Relaxed structures: ZnTe

One point defect at a time was put into ZnTe: Zn-on-Te antisite (site 1 of 2); Te vacancy (site 2 of 2); Zn vacancy (site 2 of 2). The perfect cell has 32 atoms. Its lattice was held, and the atoms relaxed.

A neutral Zn-on-Te antisite (site 1 of 2) in ZnTe (P63mc), 32-atom cell, relaxed in PBEsol (GPAW):
{"group": "P3m1", "cell": {"a": 8.55, "c": 14.016}, "sites": [["Te", "1b", "1/3", "2/3", 0.4399], ["Te", "1c", "2/3", "1/3", 0.1893], ["Te", "1c", "2/3", "1/3", 0.6856], ["Te", "3d", 0.1662, 0.3324, 0.1833], ["Te", "3d", 0.1675, 0.335, 0.691], ["Te", "3d", 0.3319, 0.1659, 0.4379], ["Te", "3d", 0.5004, 0.0008, 0.9394], ["Zn", "1a", 0, 0, 0.7462], ["Zn", "1a", 0, 0, 0.9382], ["Zn", "1b", "1/3", "2/3", 0.2487], ["Zn", "1c", "2/3", "1/3", 0.0025], ["Zn", "1c", "2/3", "1/3", 0.4985], ["Zn", "3d", 0.1611, 0.3223, 0.9937], ["Zn", "3d", 0.1662, 0.3325, 0.5024], ["Zn", "3d", 0.3305, 0.1653, 0.2492], ["Zn", "3d", 0.5022, 0.0045, 0.7534]]}

A neutral Te vacancy (site 2 of 2) in ZnTe (P63mc), 32-atom cell, relaxed in PBEsol (GPAW):
31
Lattice="8.5504 0 0 -4.2752 7.4049 0 0 0 14.016" pbc="T T T"
Zn 4.384 0.046 0.025
Zn 6.426 3.582 0.025
Zn 2.117 3.712 0.049
Te 8.477 0.04 2.608
Te 4.209 0.02 2.659
Te 2.092 3.727 2.67
Te 6.36 3.747 2.659
Zn -0.064 2.496 3.542
Zn 4.238 2.487 3.544
Zn 2.08 6.209 3.542
Zn -2.245 6.23 3.589
Te -0.107 2.516 6.173
Te 4.236 2.489 6.17
Te 2.041 6.237 6.173
Te -2.446 6.347 6.26
Zn 2.076 3.736 6.914
Zn -2.207 3.861 6.991
Zn -0.174 7.383 6.991
Zn 8.237 0.179 7.512
Zn 7.033 0.874 9.568
Te -2.054 3.605 9.604
Te 2.092 3.727 9.588
Te 0.124 7.378 9.604
Zn -0.04 4.958 10.602
Zn 2.631 1.457 10.7
Zn 4.327 4.395 10.7
Te 6.421 1.227 12.881
Te 2.146 1.221 13.211
Te -0.023 4.948 13.206
Te 4.289 4.933 13.211
Zn 8.429 0.068 14.003

A neutral Zn vacancy (site 2 of 2) in ZnTe (P63mc), 32-atom cell, spin-polarized, relaxed in PBEsol (GPAW):
{"group": "P3m1", "cell": {"a": 8.55, "c": 14.016}, "sites": [["Te", "1a", 0, 0, 0.4396], ["Te", "1b", "1/3", "2/3", 0.1885], ["Te", "1b", "1/3", "2/3", 0.6685], ["Te", "1c", "2/3", "1/3", 0.9366], ["Te", "3d", 0.0178, 0.5089, 0.4414], ["Te", "3d", 0.1671, 0.3342, 0.9364], ["Te", "3d", 0.3312, 0.1656, 0.6861], ["Te", "3d", 0.3338, 0.1669, 0.1882], ["Zn", "1a", 0, 0, 0.2527], ["Zn", "1b", "1/3", "2/3", 0.0021], ["Zn", "1c", "2/3", "1/3", 0.7474], ["Zn", "3d", 0.1739, 0.3478, 0.7475], ["Zn", "3d", 0.333, 0.1665, 0.0009], ["Zn", "3d", 0.3424, 0.1712, 0.4977], ["Zn", "3d", 0.5006, 0.0012, 0.2565]]}
